Relaxed structures: C3H5N3O4

Hydrostatic pressure was applied to C3H5N3O4. The atoms and the lattice relaxed at each pressure.

C3H5N3O4 (Cc), relaxed in r2SCAN+D3(BJ) (doubtful: two programs disagree under rVV10):
{"group": "Cc", "cell": {"a": 3.523, "b": 17.3, "c": 8.987, "beta": 90.19}, "sites": [["C", "4a", 0.2379, 0.0824, 0.5124], ["C", "4a", 0.2558, 0.0952, 0.363], ["C", "4a", 0.4976, 0.1977, 0.4797], ["H", "4a", 0.1018, 0.3379, 0.6495], ["H", "4a", 0.1267, 0.0338, 0.5726], ["H", "4a", 0.1318, 0.2473, 0.998], ["H", "4a", 0.1707, 0.0611, 0.269], ["H", "4a", 0.4203, 0.1534, 0.695], ["N", "4a", 0.2032, 0.3965, 0.4236], ["N", "4a", 0.3849, 0.1464, 0.5813], ["N", "4a", 0.419, 0.1669, 0.3473], ["O", "4a", 0.0085, 0.3386, 0.3854], ["O", "4a", 0.2826, 0.4049, 0.5607], ["O", "4a", 0.3164, 0.4436, 0.3317], ["O", "4a", 0.4866, 0.2036, 0.2167]]}

C3H5N3O4 (Cc), relaxed in rVV10 (doubtful: two programs disagree under rVV10):
{"group": "Cc", "cell": {"a": 3.571, "b": 17.154, "c": 9.073, "beta": 90.56}, "sites": [["C", "4a", 0.2475, 0.4049, 0.1364], ["C", "4a", 0.2668, 0.4175, 0.9874], ["C", "4a", 0.4993, 0.1987, 0.5199], ["H", "4a", 0.0807, 0.3457, 0.8047], ["H", "4a", 0.3348, 0.4393, 0.2301], ["H", "4a", 0.361, 0.254, 0.5015], ["H", "4a", 0.3816, 0.4664, 0.9277], ["H", "4a", 0.3944, 0.1621, 0.8497], ["N", "4a", 0.0794, 0.3327, 0.1521], ["N", "4a", 0.1158, 0.3528, 0.9185], ["N", "4a", 0.2956, 0.1024, 0.0774], ["O", "4a", 0.0093, 0.2953, 0.2835], ["O", "4a", 0.1829, 0.0546, 0.1704], ["O", "4a", 0.2131, 0.0935, 0.9394], ["O", "4a", 0.4938, 0.1616, 0.1152]]}

C3H5N3O4 (Cc), at 1.5 GPa, relaxed in r2SCAN+D3(BJ) (doubtful: two programs disagree under rVV10):
{"group": "Cc", "cell": {"a": 3.369, "b": 17.028, "c": 8.909, "beta": 90.12}, "sites": [["C", "4a", 0.0085, 0.3014, 0.4822], ["C", "4a", 0.2399, 0.4062, 0.3614], ["C", "4a", 0.2653, 0.4199, 0.5116], ["H", "4a", 0.0945, 0.3473, 0.6977], ["H", "4a", 0.3164, 0.4408, 0.2654], ["H", "4a", 0.3759, 0.255, 0.0026], ["H", "4a", 0.3787, 0.4701, 0.5706], ["H", "4a", 0.3873, 0.1631, 0.649], ["N", "4a", 0.079, 0.3325, 0.3478], ["N", "4a", 0.1249, 0.3545, 0.5829], ["N", "4a", 0.2951, 0.1027, 0.4227], ["O", "4a", 0.0035, 0.2945, 0.2171], ["O", "4a", 0.1823, 0.0551, 0.3284], ["O", "4a", 0.2092, 0.0934, 0.5602], ["O", "4a", 0.4956, 0.1621, 0.3864]]}

C3H5N3O4 (Cc), at 1.5 GPa, relaxed in rVV10 (doubtful: two programs disagree under rVV10):
{"group": "Cc", "cell": {"a": 3.408, "b": 16.965, "c": 8.995, "beta": 90.35}, "sites": [["C", "4a", 0.2313, 0.0804, 0.5117], ["C", "4a", 0.2588, 0.0938, 0.3619], ["C", "4a", 0.4935, 0.1996, 0.4825], ["H", "4a", 0.1151, 0.03, 0.5703], ["H", "4a", 0.1162, 0.3371, 0.6497], ["H", "4a", 0.1297, 0.2438, 0.0029], ["H", "4a", 0.1813, 0.0587, 0.2664], ["H", "4a", 0.4038, 0.1538, 0.6978], ["N", "4a", 0.2047, 0.3983, 0.4219], ["N", "4a", 0.374, 0.1464, 0.583], ["N", "4a", 0.423, 0.1679, 0.3483], ["O", "4a", 0.0008, 0.2936, 0.7168], ["O", "4a", 0.0008, 0.3377, 0.3859], ["O", "4a", 0.2931, 0.4081, 0.5604], ["O", "4a", 0.3176, 0.4463, 0.3266]]}

C3H5N3O4 (Cc), at 3 GPa, relaxed in r2SCAN+D3(BJ):
{"group": "Cc", "cell": {"a": 3.274, "b": 16.839, "c": 8.846, "beta": 90.16}, "sites": [["C", "4a", 0.2331, 0.0788, 0.9888], ["C", "4a", 0.2634, 0.0931, 0.1398], ["C", "4a", 0.4877, 0.1994, 0.0163], ["H", "4a", 0.1184, 0.0276, 0.9304], ["H", "4a", 0.1196, 0.2434, 0.4947], ["H", "4a", 0.1196, 0.3363, 0.8515], ["H", "4a", 0.1928, 0.0581, 0.237], ["H", "4a", 0.3966, 0.1526, 0.8004], ["N", "4a", 0.205, 0.3979, 0.0778], ["N", "4a", 0.3692, 0.1452, 0.916], ["N", "4a", 0.4224, 0.1681, 0.152], ["O", "4a", 0.0018, 0.3373, 0.1131], ["O", "4a", 0.0025, 0.2932, 0.783], ["O", "4a", 0.2947, 0.4078, 0.9396], ["O", "4a", 0.3172, 0.4459, 0.1735]]}

C3H5N3O4 (Cc), at 3 GPa, relaxed in rVV10:
{"group": "Cc", "cell": {"a": 3.31, "b": 16.817, "c": 8.929, "beta": 90.2}, "sites": [["C", "4a", 0.2311, 0.079, 0.5113], ["C", "4a", 0.2627, 0.0931, 0.3608], ["C", "4a", 0.4894, 0.2003, 0.4839], ["H", "4a", 0.1147, 0.0276, 0.5694], ["H", "4a", 0.1222, 0.3363, 0.6489], ["H", "4a", 0.1241, 0.2424, 0.0056], ["H", "4a", 0.1912, 0.0576, 0.2639], ["H", "4a", 0.3953, 0.1536, 0.6996], ["N", "4a", 0.2043, 0.3987, 0.4215], ["N", "4a", 0.3689, 0.1459, 0.584], ["N", "4a", 0.4242, 0.1684, 0.3484], ["O", "4a", 0.0054, 0.2924, 0.7166], ["O", "4a", 0.2966, 0.4091, 0.5607], ["O", "4a", 0.316, 0.4471, 0.3248], ["O", "4a", 0.498, 0.1629, 0.8865]]}

C3H5N3O4 (Cc), at 6 GPa, relaxed in r2SCAN+D3(BJ):
{"group": "Cc", "cell": {"a": 3.153, "b": 16.56, "c": 8.744, "beta": 90.38}, "sites": [["C", "4a", 0.0177, 0.2997, 0.4861], ["C", "4a", 0.2333, 0.4079, 0.3583], ["C", "4a", 0.2687, 0.4234, 0.5104], ["H", "4a", 0.1153, 0.3482, 0.7024], ["H", "4a", 0.2958, 0.4432, 0.259], ["H", "4a", 0.3712, 0.1654, 0.6475], ["H", "4a", 0.3842, 0.4761, 0.5679], ["H", "4a", 0.3869, 0.2585, 0.0098], ["N", "4a", 0.0768, 0.331, 0.3482], ["N", "4a", 0.1382, 0.3559, 0.5856], ["N", "4a", 0.2939, 0.102, 0.4216], ["O", "4a", 0.0015, 0.336, 0.8871], ["O", "4a", 0.1824, 0.0532, 0.3243], ["O", "4a", 0.1987, 0.0917, 0.5609], ["O", "4a", 0.4917, 0.2092, 0.7169]]}

C3H5N3O4 (Cc), at 6 GPa, relaxed in rVV10:
{"group": "Cc", "cell": {"a": 3.181, "b": 16.592, "c": 8.822, "beta": 90.05}, "sites": [["C", "4a", 0.2303, 0.077, 0.5107], ["C", "4a", 0.2676, 0.0921, 0.3589], ["C", "4a", 0.4833, 0.201, 0.4861], ["H", "4a", 0.1133, 0.0242, 0.5681], ["H", "4a", 0.1166, 0.2407, 0.0097], ["H", "4a", 0.1313, 0.335, 0.6478], ["H", "4a", 0.2052, 0.0563, 0.26], ["H", "4a", 0.3827, 0.153, 0.7025], ["N", "4a", 0.2043, 0.3991, 0.421], ["N", "4a", 0.361, 0.145, 0.5856], ["N", "4a", 0.4255, 0.1691, 0.3484], ["O", "4a", 0.012, 0.2904, 0.7163], ["O", "4a", 0.3009, 0.4102, 0.5614], ["O", "4a", 0.315, 0.448, 0.3224], ["O", "4a", 0.4949, 0.1641, 0.8871]]}
